Relaxed structures: MgCd3STe3

In MgCd3STe3, one S atom in 4 was replaced by P, Cl or Se. All runs used one cell of 32 atoms, in which the atoms and the lattice relaxed.

MgCd3STe3 (P3m1), relaxed in r2SCAN:
{"group": "P3m1", "cell": {"a": 4.487, "c": 14.709}, "sites": [["Cd", "1a", 0, 0, 0.7564], ["Cd", "1c", "2/3", "1/3", 0.022], ["Cd", "1c", "2/3", "1/3", 0.4922], ["Mg", "1a", 0, 0, 0.2293], ["S", "1c", "2/3", "1/3", 0.1951], ["Te", "1a", 0, 0, 0.4204], ["Te", "1a", 0, 0, 0.9495], ["Te", "1c", "2/3", "1/3", 0.6852]]}

P substituting for S in MgCd3STe3 (P3m1), 1 in 4, relaxed in r2SCAN:
{"group": "P3m1", "cell": {"a": 8.904, "c": 14.898}, "sites": [["Cd", "1a", 0, 0, 0.5107], ["Cd", "1a", 0, 0, 0.9635], ["Cd", "1c", "2/3", "1/3", 0.238], ["Cd", "3d", 0.0054, 0.5027, 0.9776], ["Cd", "3d", 0.1662, 0.3324, 0.2426], ["Cd", "3d", 0.5011, 0.0021, 0.5051], ["Mg", "1c", "2/3", "1/3", 0.775], ["Mg", "3d", 0.1644, 0.3287, 0.7727], ["P", "1a", 0, 0, 0.7986], ["S", "3d", 0.0005, 0.5002, 0.8073], ["Te", "1a", 0, 0, 0.3191], ["Te", "1c", "2/3", "1/3", 0.0493], ["Te", "1c", "2/3", "1/3", 0.5824], ["Te", "3d", 0.1642, 0.3284, 0.0542], ["Te", "3d", 0.1687, 0.3374, 0.5795], ["Te", "3d", 0.5011, 0.0021, 0.3153]]}

P substituting for S in MgCd3STe3 (P3m1), 1 in 4, relaxed in PBEsol:
{"group": "P3m1", "cell": {"a": 8.835, "c": 14.719}, "sites": [["Cd", "1a", 0, 0, 0.5115], ["Cd", "1a", 0, 0, 0.9624], ["Cd", "1c", "2/3", "1/3", 0.2378], ["Cd", "3d", 0.0059, 0.5029, 0.9781], ["Cd", "3d", 0.166, 0.332, 0.2427], ["Cd", "3d", 0.5011, 0.0021, 0.5048], ["Mg", "1c", "2/3", "1/3", 0.7765], ["Mg", "3d", 0.165, 0.3301, 0.7744], ["P", "1a", 0, 0, 0.7964], ["S", "3d", 0.0008, 0.5004, 0.8073], ["Te", "1a", 0, 0, 0.3194], ["Te", "1c", "2/3", "1/3", 0.0487], ["Te", "1c", "2/3", "1/3", 0.582], ["Te", "3d", 0.1635, 0.327, 0.0538], ["Te", "3d", 0.1689, 0.3378, 0.5794], ["Te", "3d", 0.5011, 0.0021, 0.3147]]}

Cl substituting for S in MgCd3STe3 (P3m1), 1 in 4, relaxed in r2SCAN:
32
Lattice="4.5144 -7.9819 -0.0191 -9.0288 0 0 0 -0.0353 -14.6633" pbc="T T T"
Cd -2.263 -6.696 -14.368
Cd 2.236 -6.696 -14.368
Cd -4.528 -2.642 -14.318
Cl -0.013 -3.24 -11.903
S -2.235 -6.585 -11.802
S 2.208 -6.585 -11.802
S -4.528 -2.693 -11.77
Mg -6.667 -4.108 -11.28
Mg -2.389 -4.108 -11.28
Mg -4.528 -0.032 -11.269
Mg -4.528 -7.204 -11.108
Te -0.013 -7.994 -8.478
Te -2.283 -4.023 -8.477
Te 2.257 -4.023 -8.477
Te -0.013 -0.053 -8.457
Cd -4.528 -2.646 -7.455
Cd -2.278 -6.662 -7.441
Cd 2.251 -6.662 -7.441
Cd -0.013 -2.721 -7.43
Te -2.282 -6.637 -4.596
Te 2.255 -6.637 -4.596
Te -4.528 -2.62 -4.611
Te -0.013 -2.629 -4.576
Cd -0.013 -7.973 -3.602
Cd -6.77 -3.996 -3.626
Cd -2.285 -3.996 -3.626
Cd 4.501 -7.98 -3.547
Te -6.696 -4.049 -0.751
Te -2.359 -4.049 -0.751
Te -4.528 -0.006 -0.708
Te -0.013 -0.046 -0.647
Cd -0.013 -2.766 -0.035

Cl substituting for S in MgCd3STe3 (P3m1), 1 in 4, relaxed in PBEsol:
32
Lattice="4.4895 -7.9102 -0.0175 -8.9789 0 0 0 -0.0327 -14.4521" pbc="T T T"
Cd -2.249 -6.641 -14.162
Cd 2.222 -6.641 -14.162
Cd -4.503 -2.612 -14.114
Cl -0.013 -3.145 -11.731
S -2.206 -6.536 -11.627
S 2.18 -6.536 -11.627
S -4.503 -2.658 -11.592
Mg -6.631 -4.061 -11.153
Mg -2.375 -4.061 -11.153
Mg -4.503 -0.036 -11.135
Mg -4.503 -7.182 -10.981
Te -0.013 -7.917 -8.342
Te -2.272 -3.983 -8.35
Te 2.246 -3.983 -8.35
Te -0.013 -0.052 -8.315
Cd -2.264 -6.599 -7.336
Cd 2.238 -6.599 -7.336
Cd -0.013 -2.7 -7.327
Cd -4.503 -2.622 -7.348
Te -2.271 -6.579 -4.517
Te 2.245 -6.579 -4.517
Te -4.503 -2.604 -4.531
Te -0.013 -2.612 -4.5
Cd -0.013 -7.902 -3.558
Cd -6.735 -3.959 -3.565
Cd -2.271 -3.959 -3.565
Cd 4.476 -7.912 -3.498
Te -6.659 -4.01 -0.723
Te -2.347 -4.01 -0.723
Te -4.503 -0.003 -0.7
Te -0.013 -0.043 -0.633
Cd -0.013 -2.74 -0.027

Se substituting for S in MgCd3STe3 (P3m1), 1 in 4, relaxed in r2SCAN:
{"group": "P3m1", "cell": {"a": 8.999, "c": 14.738}, "sites": [["Cd", "1a", 0, 0, 0.509], ["Cd", "1a", 0, 0, 0.9827], ["Cd", "1c", "2/3", "1/3", 0.2415], ["Cd", "3d", 0.0017, 0.5008, 0.9787], ["Cd", "3d", 0.1667, 0.3335, 0.245], ["Cd", "3d", 0.5006, 0.0011, 0.5068], ["Mg", "1c", "2/3", "1/3", 0.7705], ["Mg", "3d", 0.1719, 0.3438, 0.7688], ["S", "3d", 0.0013, 0.5007, 0.8054], ["Se", "1a", 0, 0, 0.8037], ["Te", "1a", 0, 0, 0.3157], ["Te", "1c", "2/3", "1/3", 0.0486], ["Te", "1c", "2/3", "1/3", 0.5799], ["Te", "3d", 0.1673, 0.3346, 0.0523], ["Te", "3d", 0.1675, 0.3349, 0.578], ["Te", "3d", 0.5008, 0.0015, 0.3143]]}

Se substituting for S in MgCd3STe3 (P3m1), 1 in 4, relaxed in PBEsol:
{"group": "P3m1", "cell": {"a": 8.935, "c": 14.556}, "sites": [["Cd", "1a", 0, 0, 0.5091], ["Cd", "1a", 0, 0, 0.9825], ["Cd", "1c", "2/3", "1/3", 0.2417], ["Cd", "3d", 0.0017, 0.5008, 0.9789], ["Cd", "3d", 0.1667, 0.3334, 0.2452], ["Cd", "3d", 0.5006, 0.0012, 0.5068], ["Mg", "1c", "2/3", "1/3", 0.7722], ["Mg", "3d", 0.1721, 0.3442, 0.7703], ["S", "3d", 0.0008, 0.5004, 0.8051], ["Se", "1a", 0, 0, 0.8027], ["Te", "1a", 0, 0, 0.3154], ["Te", "1c", "2/3", "1/3", 0.0483], ["Te", "1c", "2/3", "1/3", 0.5794], ["Te", "3d", 0.1672, 0.3344, 0.052], ["Te", "3d", 0.1675, 0.335, 0.5775], ["Te", "3d", 0.5008, 0.0015, 0.3139]]}
